Relaxed structures from a DFT study of Nb on Sn's site in SnO2 (P42/mnm)

They can include metastable forms, forms that only their symmetry keeps from distorting, and reference structures, such as a clean host or a free molecule. Many lattices were held, and may come from another functional.

A supercell with the defect (1 Nb, 48 O and 23 Sn atoms, charge +1), relaxed in r2SCAN:
72
Lattice="9.5296 0 0 0 9.5296 0 0 0 9.6208" pbc="T T T"
Nb 0 0 0
Sn 4.765 0 0
O 1.422 1.422 0
O 6.219 1.461 0
O 3.3 3.3 0
O 8.068 3.31 0
Sn 0 4.765 0
Sn 4.765 4.765 0
O 1.461 6.22 0
O 6.229 6.229 0
O 3.31 8.068 0
O 8.108 8.108 0
O 8.622 0.907 1.529
O 0.907 8.622 1.531
O 3.827 0.919 1.599
Sn 2.39 2.391 1.606
Sn 7.133 2.396 1.6
O 0.919 3.828 1.599
O 5.684 3.845 1.604
O 3.845 5.684 1.604
O 8.61 5.702 1.599
Sn 2.396 7.134 1.6
Sn 7.139 7.139 1.606
O 5.702 8.61 1.599
Sn 0 0 3.215
Sn 4.765 0 3.205
O 1.445 1.445 3.191
O 6.237 1.446 3.198
O 3.303 3.303 3.211
O 8.083 3.292 3.198
Sn 0 4.765 3.205
Sn 4.764 4.765 3.212
O 1.447 6.237 3.198
O 6.226 6.226 3.211
O 3.292 8.083 3.198
O 8.084 8.084 3.191
O 3.837 0.924 4.81
O 8.604 0.926 4.811
Sn 2.377 2.377 4.81
Sn 7.146 2.384 4.81
O 0.924 3.837 4.81
O 5.692 3.838 4.81
O 3.837 5.692 4.811
O 8.605 5.693 4.81
Sn 2.383 7.146 4.81
Sn 7.153 7.153 4.81
O 0.926 8.604 4.81
O 5.693 8.605 4.81
Sn 0 0 6.406
Sn 4.765 0 6.416
O 1.445 1.445 6.43
O 6.237 1.447 6.422
O 3.303 3.303 6.41
O 8.083 3.292 6.422
Sn 0 4.765 6.415
Sn 4.765 4.765 6.409
O 1.446 6.238 6.422
O 6.226 6.226 6.41
O 3.292 8.083 6.422
O 8.084 8.084 6.43
O 3.828 0.919 8.022
Sn 2.39 2.39 8.014
Sn 7.133 2.396 8.021
O 0.919 3.827 8.022
O 5.684 3.846 8.017
O 3.845 5.684 8.017
O 8.61 5.702 8.022
Sn 2.396 7.134 8.021
Sn 7.139 7.139 8.014
O 5.702 8.61 8.022
O 8.622 0.907 8.09
O 0.907 8.622 8.091

A supercell with the defect (1 Nb, 128 O and 63 Sn atoms, charge +1), relaxed in r2SCAN:
192
Lattice="-9.5296 -9.5296 0 9.5296 -9.5296 0 0 -9.5296 12.8278" pbc="T T T"
O -1.458 -15.753 0
Sn -0.002 -14.289 0
O -3.308 -12.838 0
O 1.462 -12.843 0
O -6.225 -10.987 0
O -1.459 -10.988 0
O 3.313 -10.991 0
Sn -4.759 -9.531 0
Sn 0 -9.53 0
Sn 4.759 -9.528 0
O -8.109 -8.109 0
O -3.313 -8.068 0
O 1.459 -8.071 0
O 6.225 -8.072 0
O -6.231 -6.23 0
O -1.462 -6.217 0
O 3.308 -6.221 0
Sn -4.765 -4.765 0
Sn 0.002 -4.77 0
Sn 4.765 -4.765 0
O -3.299 -3.299 0
O 1.458 -3.306 0
O -1.42 -1.42 0
Nb 0 0 0
O -0.906 -18.153 1.531
O -8.624 -10.436 1.53
Sn -2.396 -16.663 1.6
Sn 2.39 -16.669 1.607
O -3.843 -15.217 1.604
O 0.918 -15.237 1.596
O -5.686 -13.372 1.604
O -0.926 -13.375 1.605
O 3.843 -13.372 1.602
Sn -7.134 -11.925 1.6
Sn -2.382 -11.912 1.604
Sn 2.382 -11.912 1.603
Sn 7.14 -11.919 1.607
O -3.846 -10.456 1.605
O 0.926 -10.456 1.602
O 5.707 -10.448 1.596
O -5.707 -8.611 1.596
O -0.926 -8.603 1.602
O 3.846 -8.603 1.605
Sn -2.382 -7.147 1.603
Sn 2.382 -7.147 1.604
O -3.842 -5.688 1.602
O 0.926 -5.685 1.605
O -0.918 -3.822 1.596
Sn 0 -19.059 3.222
O -3.286 -17.616 3.197
O 1.446 -17.614 3.19
O -1.443 -15.772 3.197
O 3.303 -15.756 3.21
Sn -4.765 -14.294 3.21
Sn 0.002 -14.296 3.206
Sn 4.765 -14.294 3.209
O -8.086 -12.816 3.197
O -3.308 -12.839 3.205
O 1.462 -12.844 3.204
O 6.227 -12.833 3.21
O -6.243 -10.972 3.197
O -1.458 -10.987 3.206
O 3.314 -10.991 3.204
O 8.084 -10.974 3.19
Sn -4.767 -9.528 3.206
Sn 0 -9.53 3.204
Sn 4.767 -9.531 3.206
O -3.314 -8.069 3.204
O 1.458 -8.072 3.206
O -1.462 -6.215 3.204
O 3.308 -6.221 3.205
Sn -0.002 -4.763 3.206
O 0.925 -19.984 4.81
O -0.925 -18.134 4.81
O 3.832 -18.137 4.808
Sn -2.383 -16.676 4.812
Sn 2.38 -16.679 4.815
O -3.838 -15.221 4.808
O 0.922 -15.228 4.808
O 5.689 -15.219 4.81
O -5.691 -13.367 4.808
O -0.927 -13.375 4.808
O 3.841 -13.369 4.81
O 8.608 -13.361 4.808
Sn -7.147 -11.912 4.812
Sn -2.383 -11.913 4.808
Sn 2.383 -11.913 4.809
Sn 7.15 -11.909 4.815
O -3.846 -10.457 4.808
O 0.926 -10.456 4.806
O 5.698 -10.452 4.808
O -0.926 -8.603 4.806
O 3.846 -8.602 4.808
Sn -2.383 -7.147 4.809
Sn 2.383 -7.146 4.808
O 0.927 -5.684 4.808
O -1.456 -20.515 6.416
O 3.306 -20.515 6.414
Sn 0 -19.059 6.423
O -3.307 -17.603 6.414
O 1.456 -17.603 6.415
O -6.223 -15.752 6.413
O -1.457 -15.752 6.414
O 3.307 -15.751 6.415
Sn -4.765 -14.294 6.414
Sn 0 -14.294 6.414
Sn 4.765 -14.294 6.414
O -8.073 -12.837 6.414
O -3.307 -12.837 6.413
O 1.457 -12.837 6.413
O 6.223 -12.837 6.415
O -1.456 -10.985 6.412
O 3.307 -10.986 6.413
Sn -4.765 -9.53 6.414
Sn 0 -9.53 6.405
Sn 4.765 -9.53 6.414
O -3.306 -8.074 6.413
O 1.456 -8.074 6.412
O -1.457 -6.222 6.413
Sn 0 -4.765 6.414
O -0.927 -22.905 8.02
Sn -2.383 -21.442 8.02
Sn 2.383 -21.442 8.019
O -3.846 -19.987 8.02
O 0.926 -19.986 8.021
O -5.698 -18.137 8.02
O -0.926 -18.133 8.021
O 3.846 -18.131 8.02
Sn -7.15 -16.68 8.013
Sn -2.383 -16.676 8.019
Sn 2.383 -16.676 8.02
Sn 7.147 -16.676 8.016
O -8.607 -15.228 8.02
O -3.841 -15.219 8.018
O 0.927 -15.214 8.02
O 5.691 -15.221 8.02
O -5.689 -13.369 8.018
O -0.922 -13.361 8.02
O 3.838 -13.367 8.02
Sn -2.38 -11.909 8.013
Sn 2.383 -11.912 8.016
O -3.832 -10.452 8.02
O 0.925 -10.455 8.018
O -0.925 -8.605 8.018
Sn 0.002 -23.826 9.622
O -3.308 -22.368 9.623
O 1.462 -22.373 9.624
O -1.458 -20.517 9.622
O 3.314 -20.52 9.624
Sn -4.767 -19.057 9.622
Sn 0 -19.059 9.624
Sn 4.767 -19.061 9.622
O -8.084 -17.614 9.638
O -3.314 -17.598 9.623
O 1.458 -17.601 9.622
O 6.243 -17.616 9.63
O -6.227 -15.756 9.618
O 3.308 -15.75 9.623
O 8.086 -15.772 9.63
O -1.462 -15.745 9.623
Sn -4.765 -14.294 9.618
Sn -0.002 -14.292 9.622
Sn 4.765 -14.294 9.617
O -3.303 -12.833 9.617
O 1.443 -12.816 9.63
O -1.446 -10.975 9.638
O 3.286 -10.972 9.63
Sn 0 -9.53 9.606
O 0.918 -24.767 11.232
O -0.926 -22.904 11.223
O 3.842 -22.901 11.226
Sn -2.382 -21.441 11.224
Sn 2.382 -21.441 11.225
O -3.846 -19.986 11.223
O 0.926 -19.985 11.226
O 5.707 -19.978 11.232
O -5.707 -18.141 11.232
O -0.926 -18.133 11.226
O 3.846 -18.133 11.223
Sn -7.14 -16.669 11.221
Sn -2.382 -16.677 11.225
Sn 2.382 -16.677 11.224
Sn 7.134 -16.663 11.227
O -3.843 -15.217 11.226
O 0.926 -15.214 11.223
O 5.686 -15.217 11.224
O -0.918 -13.352 11.232
O 3.843 -13.372 11.223
Sn -2.39 -11.92 11.221
Sn 2.396 -11.925 11.227
O 8.624 -18.153 11.297
O 0.906 -10.436 11.297

A supercell with the defect (1 Nb, 48 O and 23 Sn atoms, charge +1), relaxed in HSE06:
72
Lattice="9.5124 0 0 0 9.5124 0 0 0 9.5805" pbc="T T T"
Nb 0 0 0
Sn 4.756 0 0
O 1.415 1.415 0
O 6.208 1.461 0
O 3.291 3.291 0
O 8.052 3.304 0
Sn 0 4.756 0
Sn 4.756 4.756 0
O 1.461 6.208 0
O 6.221 6.221 0
O 3.304 8.052 0
O 8.097 8.097 0
O 8.609 0.904 1.518
O 0.903 8.609 1.52
O 3.821 0.917 1.592
Sn 2.384 2.385 1.6
Sn 7.12 2.392 1.593
O 0.917 3.822 1.593
O 5.673 3.84 1.597
O 3.84 5.673 1.596
O 8.596 5.691 1.592
Sn 2.392 7.12 1.593
Sn 7.128 7.128 1.6
O 5.691 8.596 1.592
Sn 0 0 3.201
Sn 4.756 0 3.192
O 1.442 1.442 3.179
O 6.227 1.445 3.185
O 3.296 3.296 3.197
O 8.067 3.285 3.185
Sn 0 4.756 3.192
Sn 4.756 4.756 3.198
O 1.446 6.227 3.184
O 6.217 6.216 3.197
O 3.286 8.067 3.184
O 8.07 8.07 3.179
O 3.83 0.921 4.79
O 8.589 0.923 4.79
Sn 2.373 2.373 4.79
Sn 7.133 2.379 4.79
O 0.921 3.83 4.79
O 5.681 3.832 4.79
O 3.832 5.681 4.79
O 8.591 5.682 4.79
Sn 2.379 7.133 4.79
Sn 7.14 7.14 4.79
O 0.923 8.589 4.79
O 5.682 8.591 4.79
Sn 0 0 6.38
Sn 4.756 0 6.389
O 1.442 1.442 6.402
O 6.227 1.446 6.396
O 3.296 3.296 6.383
O 8.067 3.286 6.396
Sn 0 4.756 6.389
Sn 4.756 4.756 6.382
O 1.446 6.227 6.396
O 6.216 6.216 6.383
O 3.285 8.067 6.396
O 8.07 8.07 6.402
O 3.822 0.917 7.988
Sn 2.385 2.384 7.981
Sn 7.12 2.392 7.988
O 0.917 3.821 7.988
O 5.673 3.84 7.984
O 3.84 5.673 7.984
O 8.596 5.691 7.988
Sn 2.392 7.12 7.988
Sn 7.128 7.128 7.981
O 5.691 8.596 7.988
O 8.609 0.903 8.061
O 0.903 8.609 8.062

A supercell with the defect (1 Nb, 48 O and 23 Sn atoms, charge +1), relaxed in PBEsol:
72
Lattice="9.5435 0 0 0 9.5435 0 0 0 9.6478" pbc="T T T"
Nb 0 0 0
Sn 4.772 0 0
O 1.422 1.422 0
O 6.228 1.467 0
O 3.303 3.303 0
O 8.076 3.316 0
Sn 0 4.772 0
Sn 4.772 4.772 0
O 1.467 6.228 0
O 6.24 6.24 0
O 3.316 8.076 0
O 8.122 8.122 0
O 8.638 0.906 1.524
O 0.905 8.638 1.526
O 3.833 0.917 1.603
Sn 2.392 2.393 1.609
Sn 7.145 2.399 1.604
O 0.917 3.833 1.603
O 5.691 3.853 1.609
O 3.853 5.691 1.608
O 8.627 5.711 1.603
Sn 2.399 7.145 1.604
Sn 7.151 7.151 1.609
O 5.71 8.627 1.603
Sn 0 0 3.222
Sn 4.772 0 3.214
O 1.448 1.448 3.199
O 6.25 1.449 3.207
O 3.305 3.305 3.219
O 8.095 3.294 3.207
Sn 0 4.772 3.214
Sn 4.772 4.772 3.22
O 1.45 6.249 3.207
O 6.239 6.238 3.219
O 3.294 8.094 3.207
O 8.096 8.096 3.199
O 3.844 0.923 4.824
O 8.618 0.925 4.824
Sn 2.379 2.379 4.824
Sn 7.157 2.387 4.824
O 0.923 3.844 4.824
O 5.698 3.845 4.824
O 3.845 5.698 4.824
O 8.62 5.7 4.824
Sn 2.387 7.157 4.824
Sn 7.164 7.164 4.824
O 0.925 8.618 4.824
O 5.7 8.62 4.824
Sn 0 0 6.426
Sn 4.772 0 6.434
O 1.448 1.448 6.449
O 6.249 1.45 6.441
O 3.305 3.305 6.428
O 8.094 3.294 6.441
Sn 0 4.772 6.434
Sn 4.772 4.772 6.428
O 1.449 6.25 6.44
O 6.238 6.239 6.428
O 3.294 8.095 6.44
O 8.096 8.096 6.449
O 3.833 0.917 8.044
Sn 2.393 2.392 8.039
Sn 7.145 2.399 8.044
O 0.917 3.833 8.044
O 5.691 3.853 8.039
O 3.853 5.691 8.039
O 8.627 5.71 8.044
Sn 2.399 7.145 8.044
Sn 7.151 7.151 8.039
O 5.711 8.627 8.044
O 8.638 0.905 8.122
O 0.906 8.638 8.124
